Mo2Pt (R32)

This crystal was built from Ru2Pt (R32; itself made from Ru by substitution) by replacing Ru by Mo.

The geometry is from PBEsol (GPAW, 550 eV cutoff) under symmetry constraints. Single-point runs followed with r2SCAN+rVV10 (VASP). Values from the machine-learned potential MACE-MPA-0 follow a separate relaxation.

Computing times, on virtual CPUs of a shared Intel Xeon server
Method | k-points | One run
PBEsol (GPAW) | 9×9×9 | 3.3 min on 2 CPUs
r2SCAN+rVV10 (VASP) | 9×9×9 | not given
MACE-MPA-0 | n/a | under 1 s on 1 CPU
One run is the wall time to compute the 6-atom cell from scratch, at fixed geometry with those k-points, plus any analysis of its bands, orbitals and charges, which differs between methods.

The density of states is a broadened average over interpolated bands, and can be 20% or more from the value at the Fermi level itself.

Property | Method and value
Formation energy (eV/atom) | PBEsol gives −0.141, MACE-MPA-0 gives −0.150
Volume per atom (Å³) | PBEsol gives 15.04, MACE-MPA-0 gives 15.26
Bulk modulus (GPa) | MACE-MPA-0 gives 251
Density of states at E_F (states/eV per atom) | PBEsol gives 0.85, r2SCAN+rVV10 gives 0.77

It has no band gap in PBEsol, and the states at the Fermi level are mainly Mo d.

At 0 K, MACE-MPA-0 finds no imaginary vibration in a supercell of 48 atoms.

The crystal is trigonal (R32). Its primitive cell in extended XYZ format, in Å:
6
Lattice="2.3995 1.3854 4.5254 -2.3995 1.3854 4.5254 0 -2.7707 4.5254" pbc="T T T"
Mo 0.799 -1.384 6.788
Mo 0.799 1.384 6.788
Mo 0 0 0
Mo -1.598 0 6.788
Pt 0 0 4.491
Pt 0 0 9.085